Relaxed structures from a DFT study of interstitial Au in Al2O3 (R-3c)

They can include metastable forms and reference structures, such as a clean host or a free molecule. Learned potentials proposed many of the starting structures, and made any amorphous part.

A periodic cell (Al32AuO48, charge -4, atomic moments summing to 0.6 μB), relaxed in r2SCAN:
81
Lattice="-4.7595 -8.2436 0 -9.5189 0 0 -4.7595 -2.7479 -8.6638" pbc="T T T"
Al -11.879 -4.121 -8.418
Al -9.463 -8.248 -8.337
Al -14.319 -8.109 -8.097
Al -7.007 -4.024 -8.105
O -11.256 -10.522 -7.843
O -13.259 -6.586 -7.758
O -6.164 -5.672 -7.763
O -16.104 -8.472 -7.689
O -11.128 -8.225 -7.597
O -8.758 -6.739 -7.572
O -10.895 -5.438 -7.573
O -13.545 -4.178 -7.606
O -8.634 -9.654 -7.493
O -8.773 -4.158 -7.544
O -11.192 -2.673 -7.543
O -13.492 -9.546 -7.446
Al -7.093 -6.91 -6.698
Al -11.778 -6.826 -6.72
Al -9.576 -2.689 -6.68
Al -4.893 -2.747 -6.72
Al -14.122 -5.613 -6.526
Al -11.944 -9.535 -6.374
O -6.313 -3.838 -6.367
O -14.824 -7.364 -6.297
Al -9.536 -5.472 -6.253
Al -16.72 -9.648 -6.243
O -12.386 -5.606 -5.453
O -7.979 -5.618 -5.468
O -10.296 -9.736 -5.432
O -12.574 -8.084 -5.397
O -7.842 -8.146 -5.392
O -10.359 -6.906 -5.415
O -10.238 -3.979 -5.378
O -12.833 -2.77 -5.367
O -8.188 -2.576 -5.373
O -15.11 -9.719 -5.338
Al -7.303 -4.009 -4.846
Al -14.398 -8.028 -4.69
Al -9.487 -8.29 -4.567
Au -5.424 -5.231 -4.457
Al -11.881 -4.108 -4.507
Al -11.836 -6.874 -4.092
Al -4.793 -2.843 -3.964
Al -9.54 -2.653 -4.043
Al -7.126 -6.843 -3.805
O -10.954 -8.264 -3.26
O -8.846 -6.988 -3.235
O -11.116 -5.384 -3.239
O -8.591 -4.114 -3.241
O -11.121 -2.819 -3.174
O -4.03 -1.28 -3.237
O -8.776 -1.245 -3.191
O -6.2 -8.316 -3.14
O -13.388 -7.013 -3.129
O -3.653 -4.046 -3.058
O -6.425 -2.744 -3.121
Al -7.142 -1.326 -2.381
O -6.708 -5.864 -2.314
Al -9.541 -5.501 -2.29
Al -2.394 -1.368 -2.286
Al -4.702 -5.527 -2.24
Al -14.226 -8.264 -1.94
Al -9.535 -8.233 -1.926
Al -7.144 -4.114 -1.943
Al -11.867 -4.076 -1.84
O -7.896 -8.282 -1.15
O -12.584 -8.381 -1.052
O -10.327 -6.819 -1.135
O -10.263 -4.208 -1.085
O -7.85 -2.592 -1.101
O -5.205 -6.816 -0.952
O -12.776 -5.459 -1.024
O -5.448 -4.185 -1.038
O -3.088 -2.58 -1.031
O -10.418 -1.325 -1.016
O -5.645 -1.348 -1.034
O -8.303 -5.422 -0.872
Al -7.057 -6.732 -0.596
Al -11.891 -6.895 -0.256
Al -9.502 -2.732 -0.346
Al -4.694 -2.704 -0.211

A periodic cell (Al32AuO48, charge +5), relaxed in r2SCAN:
81
Lattice="-4.7595 -8.2436 0 -9.5189 0 0 -4.7595 -2.7479 -8.6638" pbc="T T T"
Al -11.925 -9.584 -8.523
Al -14.286 -8.217 -8.411
Al -11.871 -4.116 -8.408
Al -7.082 -4.113 -8.414
Al -9.466 -8.182 -8.214
O -15.941 -8.348 -7.659
O -8.593 -9.629 -7.617
O -13.495 -6.756 -7.621
O -8.747 -6.681 -7.613
O -10.934 -5.493 -7.602
O -6.155 -5.475 -7.632
O -13.522 -4.217 -7.589
O -8.744 -4.165 -7.619
O -11.145 -2.621 -7.589
O -13.371 -9.55 -7.501
O -11.113 -8.338 -7.502
O -6.396 -2.632 -7.534
Al -7.084 -6.834 -6.929
Al -11.88 -6.824 -6.734
Al -4.724 -2.76 -6.733
Al -9.51 -2.733 -6.738
Al -16.64 -9.632 -6.275
Al -14.23 -5.468 -6.28
Al -9.49 -5.459 -6.273
Al -11.872 -9.596 -6.075
O -7.896 -8.134 -5.524
O -15.149 -6.891 -5.508
O -7.813 -5.56 -5.503
O -15.015 -9.709 -5.407
O -10.216 -9.734 -5.39
O -12.578 -8.093 -5.386
O -10.373 -6.838 -5.405
O -12.602 -5.596 -5.412
O -10.199 -3.993 -5.43
O -5.46 -4.027 -5.38
O -12.805 -2.736 -5.412
O -8.057 -2.717 -5.388
Al -14.236 -8.253 -4.663
Al -11.84 -4.11 -4.652
Al -9.5 -8.251 -4.602
Al -7.134 -4.078 -4.633
Al -7.126 -6.892 -4.507
Al -11.813 -6.843 -4.134
Al -9.494 -2.741 -4.111
Al -4.754 -2.697 -4.121
O -10.914 -8.214 -3.261
O -13.477 -7.06 -3.266
O -8.639 -6.905 -3.263
O -6.473 -5.514 -3.278
O -11.184 -5.354 -3.253
O -11.131 -2.855 -3.271
O -8.774 -1.233 -3.274
O -6.309 -8.139 -3.25
O -8.558 -4.13 -3.244
O -3.752 -4 -3.237
O -6.383 -2.892 -3.238
O -4.001 -1.212 -3.242
Al -9.573 -5.453 -2.454
Al -2.363 -1.433 -2.451
Al -7.09 -1.353 -2.424
Au -4.694 -5.469 -2.339
Al -7.167 -6.897 -2.186
Al -14.171 -8.37 -1.924
Al -9.572 -8.27 -1.914
Al -11.781 -4.036 -1.933
Al -7.2 -3.989 -1.917
O -12.577 -8.329 -1.102
O -7.832 -8.193 -1.101
O -5.568 -6.859 -1.14
O -10.187 -6.729 -1.12
O -7.888 -5.571 -1.116
O -10.16 -4.23 -1.103
O -7.868 -2.572 -1.09
O -3.076 -2.581 -1.101
O -10.443 -1.353 -1.115
O -5.666 -1.373 -1.093
O -12.748 -5.414 -1.028
O -5.525 -4.202 -1.029
Al -11.828 -6.914 -0.231
Al -9.482 -2.721 -0.234
Al -4.705 -2.656 -0.221

A periodic cell (Al32AuO48, charge +3, atomic moments summing to 1.9 μB), relaxed in r2SCAN:
81
Lattice="-4.7595 -8.2436 0 -9.5189 0 0 -4.7595 -2.7479 -8.6638" pbc="T T T"
Al -14.302 -8.225 -8.47
Al -11.903 -4.082 -8.46
Al -7.179 -4.089 -8.448
Al -9.548 -8.232 -8.272
O -13.521 -6.738 -7.691
O -6.264 -5.504 -7.668
O -13.578 -4.178 -7.71
O -13.383 -9.57 -7.636
O -8.602 -9.593 -7.558
O -15.929 -8.319 -7.583
O -11.198 -8.348 -7.563
O -8.846 -6.729 -7.599
O -11.028 -5.455 -7.572
O -8.806 -4.212 -7.578
O -11.208 -2.603 -7.601
O -6.437 -2.643 -7.548
Al -11.911 -6.862 -6.774
Al -7.202 -6.872 -6.82
Al -9.56 -2.697 -6.806
Al -4.753 -2.725 -6.778
Al -14.276 -5.485 -6.674
Al -16.687 -9.603 -6.271
Al -11.915 -9.55 -6.297
Al -9.576 -5.474 -6.298
O -7.96 -5.797 -5.482
O -5.287 -4.134 -5.502
O -8.236 -2.488 -5.472
O -10.274 -9.752 -5.413
O -15.087 -9.691 -5.427
O -12.656 -8.06 -5.426
O -7.876 -8.14 -5.427
O -15.099 -6.755 -5.421
O -10.493 -6.846 -5.437
O -12.735 -5.543 -5.42
O -10.232 -3.981 -5.429
O -12.833 -2.732 -5.406
Au -7.222 -4.054 -4.679
Al -14.294 -8.292 -4.621
Al -9.544 -8.219 -4.594
Al -11.838 -4.059 -4.617
Al -14.268 -5.488 -4.358
Al -11.842 -6.879 -4.096
Al -7.231 -6.931 -4.097
Al -9.589 -2.676 -4.104
Al -4.739 -2.623 -4.076
O -10.981 -8.223 -3.266
O -6.212 -8.208 -3.279
O -8.832 -6.945 -3.265
O -13.565 -6.817 -3.285
O -11.22 -5.345 -3.287
O -3.975 -4.186 -3.283
O -11.241 -2.842 -3.268
O -8.816 -1.185 -3.266
O -4.03 -1.195 -3.257
O -6.26 -5.502 -3.242
O -6.333 -2.78 -3.155
O -8.715 -4.018 -3.149
Al -9.565 -5.49 -2.415
Al -7.159 -1.3 -2.407
Al -2.408 -1.337 -2.419
Al -4.774 -5.476 -2.046
Al -14.318 -8.23 -1.928
Al -9.534 -8.213 -1.919
Al -11.905 -4.094 -1.926
Al -7.173 -4.049 -1.902
O -12.652 -8.284 -1.134
O -7.881 -8.331 -1.097
O -10.275 -6.724 -1.108
O -8.056 -5.475 -1.141
O -10.272 -4.222 -1.122
O -7.878 -2.563 -1.128
O -3.161 -2.625 -1.128
O -10.49 -1.351 -1.142
O -5.699 -1.326 -1.073
O -5.489 -6.773 -1.009
O -12.819 -5.44 -1.028
O -5.553 -4.215 -1.021
Al -9.54 -2.712 -0.451
Al -7.185 -6.851 -0.253
Al -4.785 -2.71 -0.251
Al -11.905 -6.845 -0.245

A periodic cell (Al32AuO48, charge +2, atomic moments summing to 0.9 μB), relaxed in r2SCAN:
81
Lattice="-4.7595 -8.2436 0 -9.5189 0 0 -4.7595 -2.7479 -8.6638" pbc="T T T"
Al -11.827 -4.032 -8.465
Al -14.305 -8.361 -8.436
Al -9.528 -8.23 -8.367
Al -7.127 -4.127 -8.417
Au -13.935 -5.517 -7.79
O -13.443 -3.655 -7.776
O -13.335 -9.722 -7.612
O -15.942 -8.344 -7.585
O -11.049 -5.502 -7.569
O -8.82 -4.267 -7.588
O -11.138 -2.587 -7.6
O -6.411 -2.648 -7.555
O -8.576 -9.511 -7.522
O -11.147 -8.4 -7.533
O -8.832 -6.747 -7.542
O -6.478 -5.469 -7.442
O -13.479 -7.334 -7.31
Al -9.514 -2.779 -6.833
Al -11.839 -6.952 -6.662
Al -7.187 -6.92 -6.701
Al -4.782 -2.613 -6.697
Al -16.657 -9.616 -6.252
Al -11.919 -9.641 -6.242
Al -9.52 -5.506 -6.24
Al -14.328 -5.514 -5.502
O -14.996 -9.732 -5.427
O -10.253 -9.729 -5.38
O -7.875 -8.139 -5.381
O -10.442 -6.878 -5.386
O -10.275 -4.016 -5.431
O -8.071 -2.786 -5.422
O -15.269 -6.937 -5.315
O -12.597 -5.652 -5.319
O -7.921 -5.598 -5.305
O -5.502 -3.944 -5.337
O -12.784 -2.741 -5.341
O -12.592 -8.241 -5.238
Al -9.517 -8.25 -4.56
Al -14.297 -8.291 -4.53
Al -11.876 -4.139 -4.54
Al -7.166 -4.101 -4.537
Al -9.529 -2.762 -4.306
Al -11.876 -6.919 -4.024
Al -7.18 -6.895 -4.041
Al -4.746 -2.719 -4.05
O -10.927 -8.255 -3.229
O -6.215 -8.252 -3.222
O -13.579 -6.979 -3.246
O -8.796 -6.998 -3.216
O -11.178 -5.396 -3.232
O -6.398 -5.375 -3.244
O -3.833 -4.14 -3.243
O -8.687 -4.04 -3.159
O -6.412 -2.87 -3.232
O -11.05 -2.843 -3.163
O -8.839 -1.407 -3.155
O -4.028 -1.262 -3.226
Al -9.541 -5.56 -2.394
Al -7.076 -1.355 -2.424
Al -2.422 -1.333 -2.385
Al -4.76 -5.504 -2.33
Al -9.507 -8.251 -1.898
Al -14.287 -8.181 -1.867
Al -11.952 -4.17 -1.88
Al -7.075 -4.161 -1.885
Al -9.541 -2.758 -1.842
O -12.568 -8.302 -1.202
O -7.863 -8.368 -1.07
O -10.258 -6.771 -1.078
O -12.845 -5.504 -1.064
O -8.054 -5.511 -1.098
O -10.262 -4.263 -1.138
O -5.473 -4.239 -1.051
O -3.115 -2.651 -1.102
O -7.855 -2.647 -1.15
O -10.454 -1.369 -1.14
O -5.669 -1.385 -1.074
O -5.495 -6.744 -1.045
Al -11.923 -6.854 -0.223
Al -7.141 -6.886 -0.206
Al -4.747 -2.753 -0.217

A periodic cell (Al32AuO48, charge -2, atomic moments summing to 0.7 μB), relaxed in r2SCAN:
81
Lattice="-4.7595 -8.2436 0 -9.5189 0 0 -4.7595 -2.7479 -8.6638" pbc="T T T"
Al -14.289 -8.333 -8.482
Al -9.505 -8.273 -8.531
Al -11.83 -4.106 -8.542
Al -7.112 -4.149 -8.394
O -13.717 -3.839 -8.049
O -13.491 -6.965 -7.8
O -10.771 -5.668 -7.799
O -13.357 -9.648 -7.591
O -8.568 -9.57 -7.61
O -15.921 -8.374 -7.608
O -11.144 -8.417 -7.622
O -8.716 -6.816 -7.642
O -8.754 -4.238 -7.576
O -11.104 -2.604 -7.618
O -6.468 -2.639 -7.565
O -6.186 -5.519 -7.511
Al -11.911 -6.968 -6.917
Al -7.153 -6.915 -6.758
Al -4.795 -2.688 -6.796
Al -9.487 -2.766 -6.713
Au -12.412 -4.772 -6.358
Al -16.657 -9.588 -6.267
Al -11.921 -9.595 -6.267
Al -9.513 -5.508 -6.3
Al -14.503 -5.559 -5.863
O -10.481 -6.856 -5.454
O -15.01 -9.744 -5.408
O -10.299 -9.672 -5.434
O -12.673 -8.101 -5.42
O -7.933 -8.12 -5.445
O -15.316 -7.038 -5.397
O -7.849 -5.622 -5.431
O -5.572 -3.907 -5.396
O -8.01 -2.689 -5.394
O -12.906 -2.533 -5.36
O -9.995 -3.991 -5.347
Al -9.568 -8.207 -4.609
Al -7.177 -4.106 -4.564
Al -14.301 -8.308 -4.461
O -13.415 -5.704 -4.409
Al -11.839 -4.001 -4.328
Al -12.01 -6.863 -4.068
Al -7.178 -6.917 -4.096
Al -9.458 -2.765 -4.09
Al -4.769 -2.669 -4.097
O -6.283 -8.283 -3.262
O -10.978 -8.234 -3.293
O -8.819 -6.962 -3.28
O -6.384 -5.415 -3.304
O -11.162 -5.375 -3.214
O -8.545 -4.136 -3.229
O -6.395 -2.858 -3.244
O -11.085 -2.822 -3.206
O -8.776 -1.362 -3.226
O -4.039 -1.204 -3.242
O -3.782 -3.851 -3.082
O -13.56 -7.291 -3.014
Al -4.623 -5.534 -2.681
Al -9.498 -5.486 -2.414
Al -7.119 -1.38 -2.45
Al -2.38 -1.363 -2.39
Al -9.507 -8.243 -1.961
Al -7.086 -4.161 -1.928
Al -11.875 -4.108 -1.831
Al -14.236 -8.332 -1.729
O -8.018 -5.577 -1.169
O -5.432 -4.31 -1.164
O -12.462 -8.361 -1.149
O -7.884 -8.368 -1.087
O -10.231 -6.771 -1.111
O -12.787 -5.536 -1.142
O -10.234 -4.247 -1.09
O -7.821 -2.656 -1.092
O -10.507 -1.446 -1.113
O -5.616 -1.397 -1.135
O -5.487 -6.847 -1.02
O -3.06 -2.635 -1.03
Al -7.132 -6.914 -0.253
Al -4.7 -2.804 -0.321
Al -11.88 -6.881 -0.249
Al -9.461 -2.774 -0.115

A periodic cell (Al32AuO48, charge -3), relaxed in r2SCAN:
81
Lattice="-4.7595 -8.2436 0 -9.5189 0 0 -4.7595 -2.7479 -8.6638" pbc="T T T"
Al -14.276 -8.231 -8.415
Al -11.917 -4.129 -8.448
Al -7.131 -4.132 -8.411
Al -9.559 -8.232 -8.345
O -11.195 -8.381 -7.607
O -13.574 -6.719 -7.625
O -13.57 -4.27 -7.55
O -8.758 -4.194 -7.595
O -6.369 -2.689 -7.617
O -13.242 -9.576 -7.48
O -8.621 -9.6 -7.497
O -15.961 -8.314 -7.506
O -8.813 -6.731 -7.535
O -10.998 -5.462 -7.52
O -6.248 -5.493 -7.54
O -11.283 -2.658 -7.474
Al -11.928 -6.877 -6.896
Al -9.491 -2.68 -6.852
Al -4.766 -2.798 -6.774
Al -7.205 -6.842 -6.698
Al -14.303 -5.515 -6.258
Al -16.674 -9.632 -6.163
Al -11.841 -9.496 -5.996
Al -9.663 -5.451 -5.976
O -10.472 -7.115 -5.671
O -12.909 -7.98 -5.636
O -10.185 -3.715 -5.584
O -10.068 -9.891 -5.533
O -12.642 -5.575 -5.454
O -15.02 -9.629 -5.389
O -7.892 -8.137 -5.381
O -15.284 -6.826 -5.392
O -7.912 -5.572 -5.366
O -5.479 -4.07 -5.386
O -7.984 -2.686 -5.359
O -12.766 -2.803 -5.35
Al -9.558 -8.345 -4.579
Al -11.777 -4.134 -4.584
Al -14.363 -8.186 -4.544
Al -7.11 -4.089 -4.542
Al -11.944 -6.964 -4.448
O -11.354 -8.744 -4.188
O -10.47 -5.362 -4.24
Al -7.151 -6.875 -4.06
Al -4.7 -2.82 -4.097
Al -9.493 -2.66 -4.146
O -13.742 -6.985 -3.266
O -6.288 -8.29 -3.231
O -8.73 -7.029 -3.246
O -6.438 -5.37 -3.218
O -3.806 -4.185 -3.213
O -8.522 -3.987 -3.25
O -11.129 -2.901 -3.25
O -6.332 -2.874 -3.21
O -4.061 -1.307 -3.231
O -8.823 -1.224 -3.213
Al -9.464 -5.389 -2.691
Al -7.005 -1.194 -2.576
Al -2.403 -1.442 -2.392
Au -11.316 -6.739 -2.315
Al -4.795 -5.503 -2.347
Al -14.321 -8.26 -1.902
Al -7.136 -4.062 -1.894
Al -11.884 -4.238 -1.812
Al -9.514 -8.274 -1.726
O -7.836 -8.395 -1.06
O -5.544 -6.773 -1.069
O -8.082 -5.495 -1.11
O -3.11 -2.678 -1.068
O -10.465 -1.415 -1.086
O -10.231 -4.187 -0.995
O -5.533 -4.22 -1.024
O -7.873 -2.631 -1.048
O -5.663 -1.451 -0.962
O -12.805 -8.374 -0.885
O -12.975 -5.451 -0.879
O -10.074 -7.008 -0.49
Al -7.155 -6.892 -0.176
Al -9.51 -2.728 -0.238
Al -4.739 -2.766 -0.123
Al -11.962 -6.896 -0.031

A periodic cell (Al32AuO48, charge -4, atomic moments summing to 0.6 μB), relaxed in r2SCAN:
81
Lattice="-4.7595 -8.2436 0 -9.5189 0 0 -4.7595 -2.7479 -8.6638" pbc="T T T"
Al -11.885 -4.185 -8.598
O -15.346 -10.86 -8.522
Al -14.246 -8.222 -8.545
Al -9.543 -8.213 -8.453
Al -7.119 -4.103 -8.548
O -13.689 -4.348 -7.778
O -8.675 -9.547 -7.719
O -11.013 -5.646 -7.706
O -6.256 -5.513 -7.659
O -8.718 -4.281 -7.696
O -13.304 -9.568 -7.6
O -15.921 -8.353 -7.592
O -11.145 -8.38 -7.573
O -13.559 -6.799 -7.595
O -8.794 -6.76 -7.644
O -6.379 -2.641 -7.598
Al -9.528 -2.746 -7.035
Al -4.642 -2.76 -6.87
Al -7.193 -6.802 -6.791
Al -11.91 -6.921 -6.742
Au -11.776 -3.408 -6.388
Al -11.857 -9.665 -6.268
Al -14.281 -5.497 -6.327
Al -9.63 -5.277 -6.139
Al -16.651 -9.418 -5.979
O -7.938 -7.938 -5.458
O -15.217 -6.859 -5.456
O -7.806 -5.509 -5.498
O -5.44 -3.999 -5.468
O -10.198 -9.688 -5.403
O -14.927 -9.633 -5.357
O -12.618 -8.219 -5.417
O -10.492 -6.887 -5.438
O -12.735 -5.812 -5.382
O -8.046 -2.777 -5.445
Al -14.27 -8.21 -4.581
Al -7.062 -4.08 -4.59
Al -9.55 -8.156 -4.46
O -9.989 -4.577 -4.533
O -3.02 -1.961 -4.464
Al -11.857 -4.299 -4.3
Al -7.142 -6.787 -4.153
Al -11.978 -6.942 -4.113
Al -9.487 -2.801 -4.136
Al -4.68 -2.624 -4.107
O -8.765 -6.821 -3.389
O -6.273 -8.216 -3.287
O -13.62 -7.018 -3.26
O -6.347 -5.376 -3.293
O -6.343 -2.837 -3.34
O -8.803 -1.276 -3.261
O -11.089 -8.208 -3.236
O -3.874 -4.092 -3.226
O -11.445 -5.542 -3.075
O -8.388 -4.023 -3.145
O -11.02 -2.989 -3.067
O -4.278 -1.005 -2.995
Al -9.596 -5.387 -2.737
Al -2.511 -1.438 -2.726
Al -7.146 -1.418 -2.497
Al -4.751 -5.508 -2.416
Al -14.332 -8.274 -1.958
Al -7.104 -4.136 -1.913
Al -11.902 -4.127 -1.823
Al -9.663 -8.24 -1.578
O -10.173 -6.507 -1.298
O -3.144 -2.63 -1.155
O -5.755 -1.646 -1.221
O -12.672 -8.364 -1.134
O -5.514 -6.772 -1.138
O -12.85 -5.486 -1.069
O -5.47 -4.28 -1.118
O -10.246 -4.204 -1.081
O -7.908 -2.655 -1.148
O -10.484 -1.361 -1.14
O -7.9 -8.293 -1.022
O -7.952 -5.453 -1.034
Al -9.557 -2.749 -0.329
Al -11.888 -6.861 -0.224
Al -7.124 -6.848 -0.246
Al -4.751 -2.8 -0.228

A periodic cell (Al32AuO48, charge +1), relaxed in r2SCAN:
81
Lattice="-4.7595 -8.2436 0 -9.5189 0 0 -4.7595 -2.7479 -8.6638" pbc="T T T"
Al -14.298 -8.216 -8.479
Al -11.893 -4.088 -8.474
Al -7.18 -4.093 -8.433
Al -9.558 -8.228 -8.278
O -13.388 -9.561 -7.657
O -13.519 -6.734 -7.678
O -13.567 -4.181 -7.722
O -8.606 -9.593 -7.561
O -15.931 -8.321 -7.582
O -11.201 -8.337 -7.551
O -8.843 -6.732 -7.608
O -11.026 -5.455 -7.562
O -6.264 -5.512 -7.645
O -8.836 -4.195 -7.599
O -11.212 -2.601 -7.6
O -6.418 -2.617 -7.574
Al -7.213 -6.901 -6.779
Al -11.908 -6.848 -6.756
Al -9.572 -2.654 -6.764
Al -4.738 -2.731 -6.757
Al -14.262 -5.475 -6.657
Al -16.7 -9.611 -6.26
Al -11.914 -9.528 -6.275
Al -9.555 -5.471 -6.267
O -5.138 -4.122 -5.481
O -15.145 -9.667 -5.414
O -10.265 -9.735 -5.425
O -7.88 -8.2 -5.403
O -12.663 -8.026 -5.42
O -10.492 -6.853 -5.427
O -15.095 -6.75 -5.409
O -8.016 -5.956 -5.437
O -12.705 -5.556 -5.395
O -10.247 -3.971 -5.432
O -12.812 -2.716 -5.401
O -8.314 -2.296 -5.432
Au -7.283 -4.038 -5.299
Al -14.303 -8.313 -4.614
Al -9.527 -8.226 -4.581
Al -11.844 -4.04 -4.6
Al -4.798 -5.457 -4.337
Al -11.852 -6.866 -4.094
Al -7.232 -6.874 -4.058
Al -9.495 -2.744 -4.075
Al -4.815 -2.658 -4.073
O -10.991 -8.222 -3.264
O -6.222 -8.194 -3.257
O -13.567 -6.812 -3.275
O -11.213 -5.347 -3.271
O -3.948 -4.184 -3.261
O -11.218 -2.846 -3.252
O -8.838 -6.972 -3.231
O -6.244 -5.488 -3.197
O -8.825 -1.173 -3.236
O -4.044 -1.223 -3.247
O -8.718 -4.055 -3.124
O -6.329 -2.769 -3.144
Al -9.544 -5.468 -2.414
Al -7.141 -1.34 -2.419
Al -2.41 -1.346 -2.425
Al -7.163 -4.066 -2.108
Al -4.79 -5.485 -2.041
Al -14.314 -8.237 -1.922
Al -9.537 -8.214 -1.916
Al -11.907 -4.099 -1.922
O -12.648 -8.285 -1.127
O -7.877 -8.336 -1.094
O -10.281 -6.723 -1.103
O -8.05 -5.475 -1.142
O -10.294 -4.228 -1.082
O -7.859 -2.581 -1.135
O -3.16 -2.63 -1.116
O -10.486 -1.361 -1.131
O -5.692 -1.309 -1.054
O -5.481 -6.784 -0.99
O -12.821 -5.45 -1.026
O -5.552 -4.221 -1.019
Al -9.511 -2.726 -0.461
Al -7.189 -6.841 -0.256
Al -4.8 -2.718 -0.252
Al -11.904 -6.848 -0.236

A periodic cell (Al32AuO48, charge +2, atomic moments summing to 1 μB), relaxed in r2SCAN:
81
Lattice="-4.7595 -8.2436 0 -9.5189 0 0 -4.7595 -2.7479 -8.6638" pbc="T T T"
Al -14.302 -8.219 -8.483
Al -11.895 -4.087 -8.474
Al -7.18 -4.094 -8.439
Al -9.556 -8.235 -8.266
O -13.393 -9.56 -7.66
O -13.516 -6.739 -7.69
O -6.261 -5.504 -7.651
O -13.568 -4.185 -7.719
O -8.602 -9.595 -7.552
O -15.932 -8.319 -7.585
O -11.203 -8.347 -7.554
O -8.846 -6.732 -7.602
O -11.026 -5.456 -7.571
O -8.812 -4.203 -7.574
O -11.212 -2.602 -7.606
O -6.441 -2.645 -7.54
Al -11.908 -6.858 -6.766
Al -7.203 -6.878 -6.807
Al -9.571 -2.667 -6.787
Al -4.752 -2.733 -6.773
Al -14.26 -5.492 -6.667
Al -16.708 -9.596 -6.263
Al -11.932 -9.545 -6.283
Al -9.57 -5.465 -6.292
O -7.963 -5.824 -5.483
O -5.208 -4.153 -5.502
O -8.329 -2.359 -5.467
O -15.154 -9.669 -5.407
O -10.271 -9.746 -5.421
O -7.887 -8.136 -5.422
O -12.661 -8.039 -5.424
O -15.1 -6.753 -5.407
O -10.487 -6.843 -5.435
O -12.722 -5.551 -5.406
O -10.241 -3.979 -5.432
O -12.831 -2.728 -5.403
Au -7.207 -4.023 -4.902
Al -14.301 -8.308 -4.618
Al -9.54 -8.216 -4.59
Al -11.839 -4.055 -4.608
Al -4.782 -5.48 -4.33
Al -11.85 -6.872 -4.097
Al -7.222 -6.888 -4.072
Al -9.552 -2.704 -4.096
Al -4.753 -2.633 -4.076
O -10.984 -8.224 -3.269
O -6.218 -8.202 -3.264
O -8.834 -6.95 -3.258
O -13.556 -6.822 -3.272
O -11.219 -5.347 -3.278
O -3.962 -4.181 -3.275
O -11.234 -2.845 -3.259
O -4.031 -1.201 -3.257
O -6.235 -5.526 -3.165
O -8.712 -4.043 -3.151
O -6.337 -2.784 -3.194
O -8.822 -1.181 -3.249
Al -9.554 -5.472 -2.423
Al -7.15 -1.325 -2.423
Al -2.405 -1.339 -2.423
Al -4.783 -5.495 -2.034
Al -7.163 -4.079 -2.018
Al -14.315 -8.236 -1.924
Al -9.533 -8.211 -1.921
Al -11.908 -4.096 -1.926
O -12.645 -8.292 -1.133
O -7.878 -8.335 -1.094
O -10.28 -6.722 -1.116
O -8.055 -5.475 -1.143
O -10.285 -4.224 -1.103
O -7.859 -2.581 -1.145
O -3.159 -2.626 -1.119
O -10.487 -1.358 -1.134
O -5.691 -1.326 -1.075
O -5.476 -6.79 -0.973
O -12.82 -5.447 -1.025
O -5.552 -4.219 -1.021
Al -9.517 -2.721 -0.46
Al -7.191 -6.846 -0.252
Al -4.791 -2.718 -0.253
Al -11.902 -6.849 -0.243

A periodic cell (Al32AuO48, charge +4, atomic moments summing to 0.9 μB), relaxed in r2SCAN:
81
Lattice="-4.7595 -8.2436 0 -9.5189 0 0 -4.7595 -2.7479 -8.6638" pbc="T T T"
Al -14.296 -8.231 -8.469
Al -11.911 -4.078 -8.46
Al -7.179 -4.089 -8.451
Al -9.542 -8.219 -8.254
O -13.524 -6.735 -7.697
O -6.262 -5.506 -7.67
O -13.59 -4.177 -7.693
O -13.378 -9.571 -7.628
O -8.595 -9.581 -7.555
O -15.921 -8.315 -7.588
O -11.198 -8.344 -7.562
O -8.837 -6.712 -7.569
O -11.035 -5.451 -7.579
O -8.812 -4.207 -7.588
O -11.208 -2.603 -7.611
O -6.443 -2.643 -7.547
Al -11.914 -6.86 -6.777
Al -7.183 -6.867 -6.823
Al -9.561 -2.696 -6.82
Al -4.763 -2.704 -6.8
Al -14.283 -5.494 -6.668
Al -16.688 -9.593 -6.282
Al -11.917 -9.548 -6.295
Al -9.592 -5.454 -6.307
O -7.931 -5.693 -5.453
O -5.377 -4.138 -5.469
O -8.231 -2.504 -5.462
O -15.087 -9.688 -5.436
O -10.271 -9.749 -5.417
O -12.656 -8.055 -5.425
O -7.873 -8.091 -5.435
O -15.107 -6.754 -5.412
O -10.491 -6.829 -5.436
O -12.763 -5.528 -5.426
O -10.237 -3.971 -5.435
O -12.851 -2.741 -5.421
Al -14.289 -8.295 -4.62
Al -9.549 -8.209 -4.599
Al -11.84 -4.064 -4.624
Au -7.201 -4.077 -4.591
Al -14.262 -5.505 -4.342
Al -7.219 -6.953 -4.071
Al -11.837 -6.886 -4.093
Al -9.612 -2.656 -4.124
Al -4.703 -2.616 -4.095
O -10.98 -8.235 -3.271
O -6.205 -8.221 -3.277
O -8.831 -6.943 -3.274
O -13.555 -6.823 -3.279
O -11.222 -5.345 -3.293
O -3.985 -4.184 -3.288
O -11.242 -2.845 -3.277
O -8.815 -1.196 -3.269
O -4.027 -1.194 -3.266
O -6.251 -5.536 -3.207
O -8.677 -4.038 -3.212
O -6.371 -2.82 -3.233
Al -9.574 -5.511 -2.419
Al -7.176 -1.291 -2.408
Al -2.407 -1.343 -2.415
Al -4.759 -5.483 -2.033
Al -14.322 -8.234 -1.921
Al -9.533 -8.221 -1.922
Al -11.898 -4.091 -1.928
Al -7.166 -4.074 -1.823
O -10.247 -4.22 -1.157
O -12.656 -8.29 -1.13
O -7.881 -8.334 -1.099
O -10.274 -6.729 -1.112
O -8.06 -5.486 -1.138
O -7.884 -2.571 -1.141
O -3.157 -2.627 -1.129
O -10.492 -1.352 -1.139
O -5.708 -1.354 -1.113
O -5.48 -6.774 -0.998
O -12.81 -5.43 -1.021
O -5.539 -4.209 -1.014
Al -9.547 -2.712 -0.448
Al -7.178 -6.861 -0.248
Al -11.903 -6.846 -0.249
Al -4.777 -2.7 -0.249
